Relaxed structures: TaCo2Al

In TaCo2Al, one Al atom in 8 was replaced by Li, Mn or Cu. All runs used one cell of 32 atoms, in which the atoms and the lattice relaxed.

Li substituting for Al in TaCo2Al (Fm-3m), 1 in 8, spin-polarized, relaxed in r2SCAN:
{"group": "Fm-3m", "cell": {"a": 11.816}, "sites": [["Al", "4a", 0, 0, 0], ["Al", "24d", 0, 0.25, 0.25], ["Co", "32f", 0.1246, 0.1246, 0.1246], ["Co", "32f", 0.1258, 0.1258, 0.3742], ["Li", "4b", 0, 0, 0.5], ["Ta", "8c", 0.25, 0.25, 0.25], ["Ta", "24e", 0, 0, 0.2518]]}

Li substituting for Al in TaCo2Al (Fm-3m), 1 in 8, spin-polarized, relaxed in PBEsol:
{"group": "Fm-3m", "cell": {"a": 11.75}, "sites": [["Al", "4a", 0, 0, 0], ["Al", "24d", 0, 0.25, 0.25], ["Co", "32f", 0.1246, 0.1246, 0.1246], ["Co", "32f", 0.1257, 0.1257, 0.3743], ["Li", "4b", 0, 0, 0.5], ["Ta", "8c", 0.25, 0.25, 0.25], ["Ta", "24e", 0, 0, 0.252]]}

Li substituting for Al in TaCo2Al (Fm-3m), 1 in 8, spin-polarized, relaxed in r2SCAN+rVV10:
{"group": "Fm-3m", "cell": {"a": 11.786}, "sites": [["Al", "4a", 0, 0, 0], ["Al", "24d", 0, 0.25, 0.25], ["Co", "32f", 0.1246, 0.1246, 0.1246], ["Co", "32f", 0.1257, 0.1257, 0.3743], ["Li", "4b", 0, 0, 0.5], ["Ta", "8c", 0.25, 0.25, 0.25], ["Ta", "24e", 0, 0, 0.2519]]}

Li substituting for Al in TaCo2Al (Fm-3m), 1 in 8, spin-polarized, relaxed in HSE06:
{"group": "Fm-3m", "cell": {"a": 11.862}, "sites": [["Al", "4a", 0, 0, 0], ["Al", "24d", 0, 0.25, 0.25], ["Co", "32f", 0.1246, 0.1246, 0.1246], ["Co", "32f", 0.1258, 0.1258, 0.3742], ["Li", "4b", 0, 0, 0.5], ["Ta", "8c", 0.25, 0.25, 0.25], ["Ta", "24e", 0, 0, 0.2515]]}

Mn substituting for Al in TaCo2Al (Fm-3m), 1 in 8, spin-polarized, relaxed in r2SCAN:
{"group": "Fm-3m", "cell": {"a": 11.849}, "sites": [["Al", "4a", 0, 0, 0], ["Al", "24d", 0, 0.25, 0.25], ["Co", "32f", 0.1249, 0.1249, 0.3751], ["Co", "32f", 0.1252, 0.1252, 0.1252], ["Mn", "4b", 0, 0, 0.5], ["Ta", "8c", 0.25, 0.25, 0.25], ["Ta", "24e", 0, 0, 0.2497]]}

Mn substituting for Al in TaCo2Al (Fm-3m), 1 in 8, spin-polarized, relaxed in PBEsol:
{"group": "Fm-3m", "cell": {"a": 11.777}, "sites": [["Al", "4a", 0, 0, 0], ["Al", "24d", 0, 0.25, 0.25], ["Co", "32f", 0.1247, 0.1247, 0.3753], ["Co", "32f", 0.1253, 0.1253, 0.1253], ["Mn", "4b", 0, 0, 0.5], ["Ta", "8c", 0.25, 0.25, 0.25], ["Ta", "24e", 0, 0, 0.2501]]}

Mn substituting for Al in TaCo2Al (Fm-3m), 1 in 8, spin-polarized, relaxed in r2SCAN+rVV10:
{"group": "Fm-3m", "cell": {"a": 11.819}, "sites": [["Al", "4a", 0, 0, 0], ["Al", "24d", 0, 0.25, 0.25], ["Co", "32f", 0.1249, 0.1249, 0.3751], ["Co", "32f", 0.1252, 0.1252, 0.1252], ["Mn", "4b", 0, 0, 0.5], ["Ta", "8c", 0.25, 0.25, 0.25], ["Ta", "24e", 0, 0, 0.2497]]}

Mn substituting for Al in TaCo2Al (Fm-3m), 1 in 8, spin-polarized, relaxed in HSE06:
{"group": "Fm-3m", "cell": {"a": 11.894}, "sites": [["Al", "4a", 0, 0, 0], ["Al", "24d", 0, 0.25, 0.25], ["Co", "32f", 0.1251, 0.1251, 0.1251], ["Co", "32f", 0.1252, 0.1252, 0.3748], ["Mn", "4b", 0, 0, 0.5], ["Ta", "8c", 0.25, 0.25, 0.25], ["Ta", "24e", 0, 0, 0.2496]]}

Cu substituting for Al in TaCo2Al (Fm-3m), 1 in 8, spin-polarized, relaxed in r2SCAN:
{"group": "Fm-3m", "cell": {"a": 11.81}, "sites": [["Al", "4a", 0, 0, 0], ["Al", "24d", 0, 0.25, 0.25], ["Co", "32f", 0.1244, 0.1244, 0.1244], ["Co", "32f", 0.1267, 0.1267, 0.3733], ["Cu", "4b", 0, 0, 0.5], ["Ta", "8c", 0.25, 0.25, 0.25], ["Ta", "24e", 0, 0, 0.2535]]}

Cu substituting for Al in TaCo2Al (Fm-3m), 1 in 8, spin-polarized, relaxed in PBEsol:
{"group": "Fm-3m", "cell": {"a": 11.745}, "sites": [["Al", "4a", 0, 0, 0], ["Al", "24d", 0, 0.25, 0.25], ["Co", "32f", 0.1243, 0.1243, 0.1243], ["Co", "32f", 0.1268, 0.1268, 0.3732], ["Cu", "4b", 0, 0, 0.5], ["Ta", "8c", 0.25, 0.25, 0.25], ["Ta", "24e", 0, 0, 0.2537]]}

Cu substituting for Al in TaCo2Al (Fm-3m), 1 in 8, spin-polarized, relaxed in r2SCAN+rVV10:
{"group": "Fm-3m", "cell": {"a": 11.779}, "sites": [["Al", "4a", 0, 0, 0], ["Al", "24d", 0, 0.25, 0.25], ["Co", "32f", 0.1244, 0.1244, 0.1244], ["Co", "32f", 0.1267, 0.1267, 0.3733], ["Cu", "4b", 0, 0, 0.5], ["Ta", "8c", 0.25, 0.25, 0.25], ["Ta", "24e", 0, 0, 0.2535]]}

Cu substituting for Al in TaCo2Al (Fm-3m), 1 in 8, spin-polarized, relaxed in HSE06:
{"group": "Fm-3m", "cell": {"a": 11.879}, "sites": [["Al", "4a", 0, 0, 0], ["Al", "24d", 0, 0.25, 0.25], ["Co", "32f", 0.1245, 0.1245, 0.1245], ["Co", "32f", 0.1264, 0.1264, 0.3736], ["Cu", "4b", 0, 0, 0.5], ["Ta", "8c", 0.25, 0.25, 0.25], ["Ta", "24e", 0, 0, 0.2526]]}
